Tetragonal SrCuAsF from first principles

The starting structure is a calculated one from the Alexandria database (agm005203115).

Method
We optimised the atoms and lattice with plane-wave r2SCAN in VASP, keeping the symmetry. We then ran the hybrid HSE06 (VASP) on the result. For comparison we relaxed it with PBEsol (Quantum ESPRESSO) and the machine-learned potential PET-MAD-S 1.6.

Computing times, on virtual CPUs of a shared Intel Xeon server
Method | k-points | One run
r2SCAN (VASP) | 10×10×5 | not given
r2SCAN (GPAW) | 10×10×5 | 2.5 min on 8 CPUs
PBEsol (Quantum ESPRESSO) | 10×10×5 | not given
MS1 (VASP) | 10×10×5 | not given
HSE06 (VASP) | 10×10×6 | not given
PET-MAD-S 1.6 | n/a | under 1 s on 1 CPU
One run is the wall time to compute the 8-atom cell from scratch, at fixed geometry with those k-points, plus any analysis of its bands, orbitals and charges, which differs between methods. HSE06 (VASP) takes its exact exchange from every second k-point along each axis.

HSE06 tends to make a metal's bands too wide and its moments too large, so a GGA is often nearer to measurement. The density of states is a broadened average over interpolated bands, and can be 20% or more from the value at the Fermi level itself.

Structure
The crystal is tetragonal (P4/nmm). Its primitive cell in extended XYZ format, in Å:
8
Lattice="4.1039 0 0 0 4.1039 0 0 0 8.6345" pbc="T T T"
F 0 0 4.317
F 2.052 2.052 4.317
Cu 0 0 0
Cu 2.052 2.052 0
As 2.052 0 7.33
As 0 2.052 1.304
Sr 2.052 0 2.911
Sr 0 2.052 5.724

Properties
Property | Method and value
Formation energy (eV/atom) | r2SCAN gives −1.964, PBEsol gives −1.781, PET-MAD-S 1.6 gives −1.974
Volume per atom (Å³) | r2SCAN gives 18.18, PBEsol gives 17.62, PET-MAD-S 1.6 gives 18.16
Bulk modulus (GPa) | PET-MAD-S 1.6 gives 69
Density of states at E_F (states/eV per atom) | r2SCAN gives 0.36, HSE06 gives 0.25, PBEsol gives 0.37
Highest phonon at Γ (cm⁻¹) | PET-MAD-S 1.6 gives 314

It has no band gap in r2SCAN, and the states at the Fermi level are mainly Cu d and As p. It has none in HSE06 either.

Stability
At 0 K, local-orbital PBEsol in the program SIESTA finds no imaginary vibration at the zone centre.